Relaxed structures: TaTi5

In TaTi5, every Ta atom was replaced by Nb, Mo or W. Each began in the structure of TaTi5, and the atoms and the lattice relaxed within its symmetry.

TaTi5 (P6/mmm), relaxed in MS0 (VASP):
{"group": "P6/mmm", "cell": {"a": 4.603, "c": 5.593}, "sites": [["Ta", "1a", 0, 0, 0], ["Ti", "1b", 0, 0, 0.5], ["Ti", "4h", "1/3", "2/3", 0.246]]}

Ti5Nb (P6/mmm), relaxed in PBEsol (GPAW):
{"group": "P6/mmm", "cell": {"a": 4.566, "c": 5.548}, "sites": [["Nb", "1a", 0, 0, 0], ["Ti", "1b", 0, 0, 0.5], ["Ti", "4h", "1/3", "2/3", 0.2472]]}

Ti5Nb (P6/mmm), relaxed in MS0 (VASP):
{"group": "P6/mmm", "cell": {"a": 4.615, "c": 5.606}, "sites": [["Nb", "1a", 0, 0, 0], ["Ti", "1b", 0, 0, 0.5], ["Ti", "4h", "1/3", "2/3", 0.2472]]}

Ti5Mo (P6/mmm), unstable to distortion according to a learned potential, relaxed in r2SCAN (VASP):
{"group": "P6/mmm", "cell": {"a": 4.585, "c": 5.468}, "sites": [["Mo", "1a", 0, 0, 0], ["Ti", "1b", 0, 0, 0.5], ["Ti", "4h", "1/3", "2/3", 0.2416]]}

Ti5Mo (P6/mmm), unstable to distortion according to a learned potential, relaxed in PBEsol (GPAW):
{"group": "P6/mmm", "cell": {"a": 4.538, "c": 5.407}, "sites": [["Mo", "1a", 0, 0, 0], ["Ti", "1b", 0, 0, 0.5], ["Ti", "4h", "1/3", "2/3", 0.2419]]}

Ti5Mo (P6/mmm), unstable to distortion according to a learned potential, relaxed in MS0 (VASP):
{"group": "P6/mmm", "cell": {"a": 4.589, "c": 5.453}, "sites": [["Mo", "1a", 0, 0, 0], ["Ti", "1b", 0, 0, 0.5], ["Ti", "4h", "1/3", "2/3", 0.2424]]}

Ti5W (P6/mmm), relaxed in PBEsol (GPAW):
{"group": "P6/mmm", "cell": {"a": 4.537, "c": 5.421}, "sites": [["Ti", "1b", 0, 0, 0.5], ["Ti", "4h", "1/3", "2/3", 0.2405], ["W", "1a", 0, 0, 0]]}

Ti5W (P6/mmm), relaxed in MS0 (VASP):
{"group": "P6/mmm", "cell": {"a": 4.577, "c": 5.458}, "sites": [["Ti", "1b", 0, 0, 0.5], ["Ti", "4h", "1/3", "2/3", 0.2409], ["W", "1a", 0, 0, 0]]}
